Relaxed structures: BaWO4

The amount of Gd in BaWO4 was varied, by putting it in place of one Ba atom in cells of 48 and 24 atoms. In each cell the atoms and the lattice relaxed.

BaWO4 (I41/a), relaxed in HSE12s:
{"group": "I4_1/a", "origin": 2, "cell": {"a": 5.64, "c": 12.634}, "sites": [["Ba", "4a", 0, 0.25, 0.125], ["O", "16f", 0.1239, 0.0211, 0.703], ["W", "4b", 0, 0.25, 0.625]]}

Gd substituting for Ba in BaWO4 (I41/a), 12.5% Gd, spin-polarized, relaxed in PBEsol:
{"group": "I-4", "cell": {"a": 7.856, "c": 24.66}, "sites": [["Ba", "2a", 0, 0, 0], ["Ba", "2b", 0, 0, 0.5], ["Ba", "2c", 0, 0.5, 0.25], ["Ba", "8g", 0.2478, 0.7515, 0.3725], ["Gd", "2d", 0, 0.5, 0.75], ["O", "8g", 0.0348, 0.8167, 0.291], ["O", "8g", 0.0412, 0.7994, 0.7855], ["O", "8g", 0.0543, 0.3204, 0.0404], ["O", "8g", 0.0546, 0.3177, 0.54], ["O", "8g", 0.0611, 0.6817, 0.6717], ["O", "8g", 0.0666, 0.7164, 0.1693], ["O", "8g", 0.0672, 0.2056, 0.9125], ["O", "8g", 0.0787, 0.1917, 0.4091], ["W", "4e", 0, 0, 0.2493], ["W", "4f", 0, 0.5, 0.5003], ["W", "8g", 0.2405, 0.2563, 0.8688]]}

Gd substituting for Ba in BaWO4 (I41/a), 12.5% Gd, spin-polarized, relaxed in r2SCAN:
{"group": "I-4", "cell": {"a": 7.898, "c": 24.869}, "sites": [["Ba", "2a", 0, 0, 0], ["Ba", "2b", 0, 0, 0.5], ["Ba", "2d", 0, 0.5, 0.75], ["Ba", "8g", 0.2463, 0.7513, 0.8719], ["Gd", "2c", 0, 0.5, 0.25], ["O", "8g", 0.035, 0.8165, 0.7902], ["O", "8g", 0.0417, 0.7958, 0.2838], ["O", "8g", 0.0557, 0.3224, 0.5401], ["O", "8g", 0.056, 0.3197, 0.0396], ["O", "8g", 0.0616, 0.6786, 0.1714], ["O", "8g", 0.0679, 0.2057, 0.4121], ["O", "8g", 0.0692, 0.7171, 0.6689], ["O", "8g", 0.0823, 0.1895, 0.9083], ["W", "4e", 0, 0, 0.2509], ["W", "4f", 0, 0.5, 0.0003], ["W", "8g", 0.2387, 0.2573, 0.3685]]}

Gd substituting for Ba in BaWO4 (I41/a), 25% Gd, spin-polarized, relaxed in PBEsol:
24
Lattice="0.0199 6.0416 3.8924 0.0199 -6.0416 3.8924 7.7992 0 -0.0632" pbc="T T T"
O 5.089 -0.463 0.397
O 0.77 -0.463 1.502
O 2.477 -2.592 2.406
O 3.269 0.634 2.487
O 6.25 3.588 2.579
W 1.119 -1.517 2.904
Ba 4.921 -1.515 2.855
Ba 0.958 4.527 2.936
W 4.76 4.524 2.888
O 7.429 -2.453 3.149
O 6.499 0.541 3.346
O 3.402 3.449 3.386
O 1.577 -0.534 4.336
O 0.679 2.293 4.478
O 4.365 -3.477 4.564
W 2.95 -4.517 4.842
Ba 6.849 -4.51 4.81
Gd 2.95 1.504 4.842
W 6.849 1.524 4.81
O 1.534 -3.477 5.12
O 5.22 2.293 5.206
O 4.322 -0.534 5.348
O 7.199 0.541 6.274
O 2.63 0.634 7.197

Gd substituting for Ba in BaWO4 (I41/a), 25% Gd, spin-polarized, relaxed in r2SCAN:
24
Lattice="0.0286 6.0931 3.9238 0.0286 -6.0931 3.9238 7.8329 0 -0.0463" pbc="T T T"
O 5.098 -0.475 0.387
O 0.791 -0.475 1.54
O 2.492 -2.613 2.424
O 3.292 0.645 2.497
O 6.238 3.668 2.551
W 1.159 -1.518 2.936
Ba 4.984 -1.535 2.881
Ba 0.933 4.558 2.97
O 7.512 -2.425 3.254
O 6.495 0.604 3.362
O 3.426 3.48 3.427
O 1.645 -0.559 4.367
O 0.741 2.234 4.481
O 4.369 -3.516 4.599
W 2.973 -4.561 4.887
Ba 6.89 -4.545 4.864
Gd 2.973 1.518 4.887
W 6.89 1.534 4.864
O 1.577 -3.516 5.176
O 5.205 2.234 5.294
O 4.302 -0.559 5.408
O 7.284 0.604 6.367
W 4.787 -1.518 6.839
O 2.654 0.645 7.278

Gd substituting for Ba in BaWO4 (I41/a), 25% Gd, spin-polarized, relaxed in HSE12s:
24
Lattice="0.0261 6.0788 3.9191 0.0261 -6.0788 3.9191 7.8052 0 -0.0511" pbc="T T T"
O 5.084 -0.498 0.389
O 0.783 -0.498 1.532
O 2.476 -2.6 2.424
O 3.276 0.651 2.477
O 6.207 3.672 2.539
W 1.152 -1.516 2.924
Ba 4.97 -1.526 2.887
W 4.741 4.563 2.917
Ba 0.923 4.552 2.953
O 7.492 -2.407 3.25
O 6.47 0.608 3.346
O 3.417 3.479 3.416
O 1.639 -0.561 4.336
O 0.727 2.23 4.485
O 4.347 -3.515 4.589
W 2.96 -4.543 4.88
Ba 6.862 -4.539 4.854
Gd 2.96 1.523 4.88
W 6.862 1.514 4.854
O 1.572 -3.515 5.171
O 5.192 2.23 5.274
O 4.28 -0.561 5.423
O 7.254 0.608 6.362
O 2.643 0.651 7.282
